Relaxed structures: Cd3ZnS2Te2

One point defect at a time was put into Cd3ZnS2Te2: Cd vacancy (site 1 of 2); Cd-on-Te antisite. The perfect cell has 32 atoms. Its lattice was held, and the atoms relaxed.

A neutral Cd vacancy (site 1 of 2) in Cd3ZnS2Te2 (Cmm2), 32-atom cell, relaxed in r2SCAN:
{"group": "C2", "cell": {"a": 17.178, "b": 12.121, "c": 12.236, "beta": 134.58}, "sites": [["Cd", "2a", 0, 0.2726, 0], ["Cd", "2a", 0, 0.7614, 0], ["Cd", "2b", 0, 0.2514, 0.5], ["Cd", "4c", 0.2411, 0.7663, 0.9852], ["Cd", "4c", 0.2421, 0.9864, 0.7521], ["Cd", "4c", 0.2425, 0.4855, 0.7443], ["Cd", "4c", 0.2476, 0.283, 0.4999], ["S", "4c", 0.113, 0.8793, 0.7459], ["S", "4c", 0.1175, 0.883, 0.2471], ["S", "4c", 0.1177, 0.3893, 0.2517], ["S", "4c", 0.1216, 0.3651, 0.7516], ["Te", "4c", 0.0765, 0.6213, 0.4875], ["Te", "4c", 0.1164, 0.6144, 0.9823], ["Te", "4c", 0.1224, 0.1215, 0.9975], ["Te", "4c", 0.1288, 0.1162, 0.4871], ["Zn", "4c", 0.0072, 0.4784, 0.7447], ["Zn", "4c", 0.009, 0.9844, 0.7606]]}

A neutral Cd vacancy (site 1 of 2) in Cd3ZnS2Te2 (Cmm2), 32-atom cell, relaxed in PBEsol:
{"group": "C2", "cell": {"a": 17.013, "b": 12.031, "c": 12.114, "beta": 134.6}, "sites": [["Cd", "2a", 0, 0.2522, 0], ["Cd", "2b", 0, 0.2721, 0.5], ["Cd", "2b", 0, 0.7624, 0.5], ["Cd", "4c", 0.2419, 0.487, 0.2417], ["Cd", "4c", 0.242, 0.7667, 0.4866], ["Cd", "4c", 0.2422, 0.9861, 0.2522], ["Cd", "4c", 0.2497, 0.78, 0.0006], ["S", "4c", 0.1123, 0.8767, 0.2433], ["S", "4c", 0.1179, 0.8831, 0.7479], ["S", "4c", 0.1184, 0.3889, 0.7516], ["S", "4c", 0.1216, 0.3666, 0.2509], ["Te", "4c", 0.077, 0.6246, 0.9862], ["Te", "4c", 0.1164, 0.6148, 0.4825], ["Te", "4c", 0.1223, 0.1211, 0.4969], ["Te", "4c", 0.1285, 0.1161, 0.9868], ["Zn", "4c", 0.0058, 0.4788, 0.2435], ["Zn", "4c", 0.0091, 0.9833, 0.26]]}

A neutral Cd-on-Te antisite in Cd3ZnS2Te2 (Cmm2), 32-atom cell, relaxed in r2SCAN:
32
Lattice="0 8.5889 -6.0606 0 -8.5889 -6.0606 -8.7154 0 -6.0606" pbc="T T T"
Te -6.642 0.058 -13.564
Te -6.871 -4.294 -13.466
Cd -8.424 4.294 -12.201
Zn -4.545 -4.294 -12.123
Cd -4.317 0.117 -12.019
Zn -0.03 0.099 -11.961
Zn -3.875 4.294 -11.212
S -4.379 -2.245 -10.89
S -8.661 2.039 -10.865
S -8.661 6.55 -10.865
S -0.008 2.012 -10.542
S -4.354 2.182 -10.387
S -4.354 6.407 -10.387
Cd -2.116 -2.752 -9.704
Cd -6.435 -6.396 -9.334
Cd -6.435 -2.193 -9.334
Cd -6.672 2.155 -9.207
Cd -6.672 6.434 -9.207
Cd -2.129 1.882 -9.041
Te -2.069 -8.064 -7.582
Te -2.069 -0.525 -7.582
Te -5.919 -4.294 -7.499
Te -6.642 -0.058 -7.503
Te -2.221 4.294 -7.516
Cd -2.685 -4.294 -7.446
Cd -4.317 -0.117 -5.959
Zn -0.03 -0.099 -5.9
Cd -0.567 -4.294 -5.62
S -4.379 2.245 -4.83
S -0.008 -2.012 -4.481
Cd -2.116 2.752 -3.643
Cd -2.129 -1.882 -2.98

A neutral Cd-on-Te antisite in Cd3ZnS2Te2 (Cmm2), 32-atom cell, relaxed in PBEsol:
32
Lattice="0 8.5067 -6.0155 0 -8.5067 -6.0155 -8.6252 0 -6.0155" pbc="T T T"
Te -6.576 0.062 -13.465
Te -6.815 -4.253 -13.359
Cd -8.336 4.253 -12.106
Zn -4.501 -4.253 -12.036
Cd -4.27 0.125 -11.936
Zn -0.032 0.105 -11.867
Zn -3.836 4.253 -11.138
S -4.335 -2.214 -10.814
S -8.567 2.021 -10.784
S -8.567 6.486 -10.784
S -0.005 2.002 -10.456
S -4.31 2.153 -10.306
S -4.31 6.354 -10.306
Cd -2.098 -2.718 -9.639
Cd -6.361 -6.327 -9.259
Cd -6.361 -2.18 -9.259
Cd -6.603 2.137 -9.133
Cd -6.603 6.37 -9.133
Cd -2.107 1.863 -8.971
Te -2.043 -7.971 -7.533
Te -2.043 -0.535 -7.533
Te -2.199 4.253 -7.458
Te -5.838 -4.253 -7.427
Cd -2.66 -4.253 -7.407
Te -6.576 -0.062 -7.45
Cd -4.27 -0.125 -5.92
Zn -0.032 -0.105 -5.852
Cd -0.578 -4.253 -5.579
S -4.335 2.214 -4.798
S -0.005 -2.002 -4.441
Cd -2.098 2.718 -3.624
Cd -2.107 -1.863 -2.955
